Relaxed structures: VP

The outermost plane of P on both faces of a (10-10) film of VP was replaced by S, As or Se. The film has 12 atoms in its cell. They relaxed, at the in-plane lattice that an earlier step gave it.

A (10-10) film of VP, about 8 Å thick, relaxed in PBEsol (GPAW):
12
Lattice="3.0943 0 0 0 6.2692 0 0 0 20.1474" pbc="T T F"
P 0 1.567 6.484
V 1.547 0.074 7.484
V 1.547 3.061 7.484
P 0 4.702 8.218
P 1.547 1.567 9.213
V 0 0 10.074
V 0 3.135 10.074
P 1.547 4.702 10.934
P 0 1.567 11.929
V 1.547 3.209 12.663
V 1.547 6.195 12.663
P 0 4.702 13.663

A (10-10) film of VP, about 8 Å thick, with S for the outermost P, spin-polarized, relaxed in PBEsol (GPAW):
12
Lattice="3.0943 0 0 0 6.2692 0 0 0 20.1795" pbc="T T F"
S 0 1.567 6.462
V 1.547 0.095 7.533
V 1.547 3.039 7.533
P 0 4.702 8.213
P 1.547 1.567 9.263
V 0 0 10.09
V 0 3.135 10.09
P 1.547 4.702 10.916
P 0 1.567 11.967
V 1.547 3.23 12.646
V 1.547 6.174 12.646
S 0 4.702 13.717

A (10-10) film of VP, about 8 Å thick, with As for the outermost P, spin-polarized, relaxed in PBEsol (GPAW):
12
Lattice="3.0943 0 0 0 6.2692 0 0 0 20.1795" pbc="T T F"
As 0 1.567 6.272
V 1.547 0.047 7.524
V 1.547 3.087 7.524
P 0 4.702 8.238
P 1.547 1.567 9.223
V 0 0 10.09
V 0 3.135 10.09
P 1.547 4.702 10.957
P 0 1.567 11.941
V 1.547 3.182 12.655
V 1.547 6.222 12.655
As 0 4.702 13.908

A (10-10) film of VP, about 8 Å thick, with Se for the outermost P, spin-polarized, relaxed in PBEsol (GPAW):
12
Lattice="3.0943 0 0 0 6.2692 0 0 0 20.1795" pbc="T T F"
Se 0 1.567 6.266
V 1.547 0.049 7.542
V 1.547 3.085 7.542
P 0 4.702 8.233
P 1.547 1.567 9.23
V 0 0 10.09
V 0 3.135 10.09
P 1.547 4.702 10.949
P 0 1.567 11.947
V 1.547 3.184 12.637
V 1.547 6.22 12.637
Se 0 4.702 13.913
